Relaxed structures: Ge2SbGaTe5

The amount of Br in Ge2SbGaTe5 was varied, by putting it in place of one Te atom (next to 6 Ge) in cells of 36 and 9 atoms. In each cell the atoms and the lattice relaxed.

Br substituting for Te (next to 6 Ge) in Ge2SbGaTe5 (P3m1), 5% Br, relaxed in rev-vdW-DF2 (VASP):
{"group": "P3m1", "cell": {"a": 8.386, "c": 16.917}, "sites": [["Br", "1a", 0, 0, 0.9998], ["Ga", "1a", 0, 0, 0.6761], ["Ga", "3d", 0.5052, 0.0104, 0.6728], ["Ge", "1b", "1/3", "2/3", 0.0936], ["Ge", "1c", "2/3", "1/3", 0.8869], ["Ge", "3d", 0.1711, 0.3423, 0.8878], ["Ge", "3d", 0.3406, 0.1703, 0.1024], ["Sb", "1a", 0, 0, 0.3187], ["Sb", "3d", 0.0033, 0.5017, 0.3268], ["Te", "1b", "1/3", "2/3", 0.4317], ["Te", "1b", "1/3", "2/3", 0.7959], ["Te", "1c", "2/3", "1/3", 0.1992], ["Te", "1c", "2/3", "1/3", 0.5876], ["Te", "3d", 0.1676, 0.3352, 0.5956], ["Te", "3d", 0.1678, 0.3355, 0.2014], ["Te", "3d", 0.3294, 0.1647, 0.4286], ["Te", "3d", 0.3343, 0.1672, 0.7912], ["Te", "3d", 0.5006, 0.0012, 0.9971]]}

Br substituting for Te (next to 6 Ge) in Ge2SbGaTe5 (P3m1), 20% Br, relaxed in rev-vdW-DF2 (VASP):
9
Lattice="4.1758 0 0 -2.0879 3.6163 0 0 0 17.3192" pbc="T T T"
Br 0 0 0.109
Ge 2.088 1.205 1.874
Te 0 2.411 3.483
Sb 0 0 5.711
Te 2.088 1.205 7.461
Te 0 2.411 10.128
Ga 0 0 11.508
Te 2.088 1.205 13.743
Ge 0 2.411 15.26
